Relaxed structures: Mg2Co3Ga

In Mg2Co3Ga, every Co atom was replaced by Fe or Ir. Each began in the structure of Mg2Co3Ga, and the atoms and the lattice relaxed within its symmetry.

Mg2Co3Ga (R-3m), spin-polarized, relaxed in MS-PBEl (VASP):
{"group": "R-3m", "cell": {"a": 4.922, "c": 12.057}, "sites": [["Co", "9d", 0, 0.5, 0.5], ["Ga", "3a", 0, 0, 0], ["Mg", "6c", 0, 0, 0.3797]]}

Mg2Co3Ga (R-3m), spin-polarized, relaxed in HSE06 (our DFT code) (doubtful):
{"group": "R-3m", "cell": {"a": 5.012, "c": 12.498}, "sites": [["Co", "9d", 0, 0.5, 0.5], ["Ga", "3a", 0, 0, 0], ["Mg", "6c", 0, 0, 0.3772]]}

Mg2Co3Ga (R-3m), spin-polarized, relaxed in LDA (SIESTA):
{"group": "R-3m", "cell": {"a": 4.818, "c": 11.635}, "sites": [["Co", "9d", 0, 0.5, 0.5], ["Ga", "3a", 0, 0, 0], ["Mg", "6c", 0, 0, 0.3788]]}

Mg2Fe3Ga (R-3m), spin-polarized, relaxed in r2SCAN (our DFT code):
{"group": "R-3m", "cell": {"a": 5.006, "c": 12.362}, "sites": [["Fe", "9d", 0, 0.5, 0.5], ["Ga", "3a", 0, 0, 0], ["Mg", "6c", 0, 0, 0.3757]]}

Mg2Fe3Ga (R-3m), spin-polarized, relaxed in MS-PBEl (VASP):
{"group": "R-3m", "cell": {"a": 5.007, "c": 12.271}, "sites": [["Fe", "9d", 0, 0.5, 0.5], ["Ga", "3a", 0, 0, 0], ["Mg", "6c", 0, 0, 0.3741]]}

Mg2Fe3Ga (R-3m), spin-polarized, relaxed in HSE06 (our DFT code):
{"group": "R-3m", "cell": {"a": 5.128, "c": 12.645}, "sites": [["Fe", "9d", 0, 0.5, 0.5], ["Ga", "3a", 0, 0, 0], ["Mg", "6c", 0, 0, 0.3742]]}

Mg2Ir3Ga (R-3m), relaxed in PBEsol (our DFT code):
{"group": "R-3m", "cell": {"a": 5.313, "c": 11.769}, "sites": [["Ga", "3a", 0, 0, 0], ["Ir", "9d", 0, 0.5, 0.5], ["Mg", "6c", 0, 0, 0.3763]]}

Mg2Ir3Ga (R-3m), relaxed in MS-PBEl (VASP):
{"group": "R-3m", "cell": {"a": 5.302, "c": 11.834}, "sites": [["Ga", "3a", 0, 0, 0], ["Ir", "9d", 0, 0.5, 0.5], ["Mg", "6c", 0, 0, 0.3765]]}

Mg2Ir3Ga (R-3m), relaxed in HSE06 (our DFT code):
{"group": "R-3m", "cell": {"a": 5.339, "c": 11.694}, "sites": [["Ga", "3a", 0, 0, 0], ["Ir", "9d", 0, 0.5, 0.5], ["Mg", "6c", 0, 0, 0.3761]]}

Mg2Ir3Ga (R-3m), relaxed in LDA (SIESTA):
{"group": "R-3m", "cell": {"a": 5.285, "c": 11.735}, "sites": [["Ga", "3a", 0, 0, 0], ["Ir", "9d", 0, 0.5, 0.5], ["Mg", "6c", 0, 0, 0.3764]]}

Mg2Ir3Ga (R-3m), held on the lattice of Mg2Co3Ga, relaxed in r2SCAN (our DFT code):
{"group": "R-3m", "cell": {"a": 4.896, "c": 12.069}, "sites": [["Ga", "3a", 0, 0, 0], ["Ir", "9d", 0, 0.5, 0.5], ["Mg", "6c", 0, 0, 0.3787]]}

Mg2Ir3Ga (R-3m), held on the lattice of Mg2Co3Ga, relaxed in PBEsol (our DFT code):
{"group": "R-3m", "cell": {"a": 4.862, "c": 11.851}, "sites": [["Ga", "3a", 0, 0, 0], ["Ir", "9d", 0, 0.5, 0.5], ["Mg", "6c", 0, 0, 0.3781]]}

Mg2Ir3Ga (R-3m), held on the lattice of Mg2Co3Ga, relaxed in MS-PBEl (VASP):
{"group": "R-3m", "cell": {"a": 4.922, "c": 12.057}, "sites": [["Ga", "3a", 0, 0, 0], ["Ir", "9d", 0, 0.5, 0.5], ["Mg", "6c", 0, 0, 0.3785]]}

Mg2Ir3Ga (R-3m), held on the lattice of Mg2Co3Ga, relaxed in HSE06 (our DFT code):
{"group": "R-3m", "cell": {"a": 5.012, "c": 12.496}, "sites": [["Ga", "3a", 0, 0, 0], ["Ir", "9d", 0, 0.5, 0.5], ["Mg", "6c", 0, 0, 0.3807]]}
